Relaxed structures: ScGa2AlN4

In ScGa2AlN4, a fraction x of the Ga atoms was replaced by B. Every composition used one cell of 24 atoms with 6 of these sites, and the atoms and the lattice relaxed.

ScGa2AlN4 (P3m1), relaxed in r2SCAN:
{"group": "P3m1", "cell": {"a": 3.237, "c": 10.469}, "sites": [["Al", "1c", "2/3", "1/3", 0.4996], ["Ga", "1b", "1/3", "2/3", 0.2597], ["Ga", "1b", "1/3", "2/3", 0.7383], ["N", "1b", "1/3", "2/3", 0.0741], ["N", "1b", "1/3", "2/3", 0.5504], ["N", "1c", "2/3", "1/3", 0.3182], ["N", "1c", "2/3", "1/3", 0.7976], ["Sc", "1c", "2/3", "1/3", 0.002]]}

ScGa2AlN4 (P3m1), relaxed in PBEsol:
{"group": "P3m1", "cell": {"a": 3.235, "c": 10.447}, "sites": [["Al", "1c", "2/3", "1/3", 0.5], ["Ga", "1b", "1/3", "2/3", 0.2592], ["Ga", "1b", "1/3", "2/3", 0.739], ["N", "1b", "1/3", "2/3", 0.0732], ["N", "1b", "1/3", "2/3", 0.5507], ["N", "1c", "2/3", "1/3", 0.3177], ["N", "1c", "2/3", "1/3", 0.7983], ["Sc", "1c", "2/3", "1/3", 0.0019]]}

Sc3Ga5BAl3N12 (P31m), relaxed in PBEsol:
{"group": "P31m", "cell": {"a": 5.513, "c": 10.288}, "sites": [["Al", "3c", 0, 0.6708, 0.4926], ["B", "1a", 0, 0, 0.2692], ["Ga", "1a", 0, 0, 0.7394], ["Ga", "2b", "1/3", "2/3", 0.2603], ["Ga", "2b", "1/3", "2/3", 0.7397], ["N", "1a", 0, 0, 0.4266], ["N", "1a", 0, 0, 0.925], ["N", "2b", "1/3", "2/3", 0.447], ["N", "2b", "1/3", "2/3", 0.9304], ["N", "3c", 0, 0.6683, 0.6778], ["N", "3c", 0, 0.7167, 0.2124], ["Sc", "3c", 0, 0.672, 0.0056]]}

Sc3Ga2B4Al3N12 (P3), unstable to distortion according to a learned potential, relaxed in PBEsol:
{"group": "P3", "cell": {"a": 5.216, "c": 9.931}, "sites": [["Al", "3d", 0.0081, 0.6705, 0.4988], ["B", "1a", 0, 0, 0.7459], ["B", "1b", "1/3", "2/3", 0.2721], ["B", "1b", "1/3", "2/3", 0.7453], ["B", "1c", "2/3", "1/3", 0.273], ["Ga", "1a", 0, 0, 0.2551], ["Ga", "1c", "2/3", "1/3", 0.7379], ["N", "1a", 0, 0, 0.4426], ["N", "1a", 0, 0, 0.9007], ["N", "1b", "1/3", "2/3", 0.4274], ["N", "1b", "1/3", "2/3", 0.8986], ["N", "1c", "2/3", "1/3", 0.4353], ["N", "1c", "2/3", "1/3", 0.9275], ["N", "3d", 0.0488, 0.7133, 0.6904], ["N", "3d", 0.3947, 0.3942, 0.2156], ["Sc", "3d", 0.0108, 0.674, 0.0014]]}

Sc3GaB5Al3N12 (P31m), unstable to distortion according to a learned potential, relaxed in PBEsol:
{"group": "P31m", "cell": {"a": 5.145, "c": 9.815}, "sites": [["Al", "3c", 0, 0.659, 0.4935], ["B", "1a", 0, 0, 0.2749], ["B", "2b", "1/3", "2/3", 0.2722], ["B", "2b", "1/3", "2/3", 0.7429], ["Ga", "1a", 0, 0, 0.7377], ["N", "1a", 0, 0, 0.434], ["N", "1a", 0, 0, 0.9303], ["N", "2b", "1/3", "2/3", 0.4254], ["N", "2b", "1/3", "2/3", 0.8989], ["N", "3c", 0, 0.6177, 0.6869], ["N", "3c", 0, 0.6694, 0.2221], ["Sc", "3c", 0, 0.6542, 0.0056]]}

ScB2AlN4 (P3m1), relaxed in r2SCAN:
{"group": "P3m1", "cell": {"a": 2.936, "c": 9.705}, "sites": [["Al", "1c", "2/3", "1/3", 0.5024], ["B", "1b", "1/3", "2/3", 0.2535], ["B", "1b", "1/3", "2/3", 0.7267], ["N", "1b", "1/3", "2/3", 0.0998], ["N", "1b", "1/3", "2/3", 0.5705], ["N", "1c", "2/3", "1/3", 0.3075], ["N", "1c", "2/3", "1/3", 0.7804], ["Sc", "1c", "2/3", "1/3", 0.999]]}
